Relaxed structures: HfTiGa2As2

In HfTiGa2As2, one Ti atom in 6 was replaced by Zr or Nb. All runs used one cell of 36 atoms, in which the atoms and the lattice relaxed.

Zr substituting for Ti in HfTiGa2As2 (C2), 1 in 6, relaxed in PBEsol:
36
Lattice="0 8.6735 0 7.6949 -4.3367 -0.0074 2.5738 -4.3367 -8.9747" pbc="T T T"
As 2.574 -2.873 -8.969
Ga 10.24 -1.419 -8.973
Ti 2.579 -0.018 -8.974
Ga 8.981 -3.627 -6.752
Hf 8.981 -6.536 -6.733
As 6.452 -5.077 -6.687
Ga 3.843 -3.609 -6.66
Hf 6.42 -2.193 -6.733
As 3.849 -0.722 -6.733
As 8.981 -0.727 -6.738
Ga 6.423 0.711 -6.741
Hf 3.852 2.141 -6.731
Ti 7.699 -4.347 -4.493
As 5.151 -2.867 -4.477
Ga 2.571 -1.402 -4.491
Ga 7.699 -1.394 -4.493
Ti 5.146 -0.019 -4.509
As 7.699 1.441 -4.493
As 2.553 1.469 -4.502
Ga 5.133 2.935 -4.488
Ti 2.557 4.318 -4.471
As 1.251 -0.74 -2.292
Ga 3.861 0.728 -2.319
Hf 6.417 2.138 -2.254
Ga 6.417 -3.627 -2.235
Hf 3.852 -2.196 -2.249
As 6.418 -0.727 -2.249
Hf 1.284 2.144 -2.247
As 3.855 3.615 -2.247
Ga 1.28 5.048 -2.238
Ga 5.159 -1.419 -0.014
Zr 2.565 -0.006 -0.002
As 5.129 1.464 -0.011
Ga 2.565 2.975 -0.002
Ti 5.125 4.319 -0.006
As 2.565 5.763 -0.002

Nb substituting for Ti in HfTiGa2As2 (C2), 1 in 6, relaxed in PBEsol:
36
Lattice="0 8.6469 0 7.6688 -4.3235 -0.0098 2.5679 -4.3235 -8.9451" pbc="T T T"
As 2.579 -2.883 -8.94
Ti 2.569 -0.013 -8.944
Hf 8.959 -6.515 -6.715
As 6.416 -5.068 -6.702
Ga 3.836 -3.606 -6.681
Ga 8.955 -3.617 -6.72
Hf 6.401 -2.189 -6.717
As 3.846 -0.725 -6.71
As 8.953 -0.729 -6.72
Ga 6.401 0.709 -6.715
Hf 3.843 2.133 -6.713
Ti 7.675 -4.323 -4.481
As 5.128 -2.861 -4.476
Ga 2.565 -1.39 -4.475
Ga 7.675 -1.387 -4.481
Ti 5.123 -0.011 -4.479
As 2.553 1.463 -4.476
As 7.675 1.452 -4.481
Ga 5.116 2.933 -4.477
Ti 2.557 4.312 -4.473
Ga 3.845 0.718 -2.271
Ga 6.394 -3.617 -2.241
Hf 3.838 -2.191 -2.239
As 1.265 -0.745 -2.249
As 6.397 -0.729 -2.241
Hf 1.28 2.135 -2.234
Hf 6.39 2.132 -2.246
As 3.835 3.598 -2.241
Ga 1.28 5.033 -2.236
Ga 5.126 -1.405 -0.006
Nb 2.556 -0.007 -0.003
As 5.102 1.44 -0.012
Ga 2.556 2.938 -0.003
Ga 7.655 2.919 -0.01
Ti 5.111 4.311 -0.008
As 2.556 5.786 -0.003
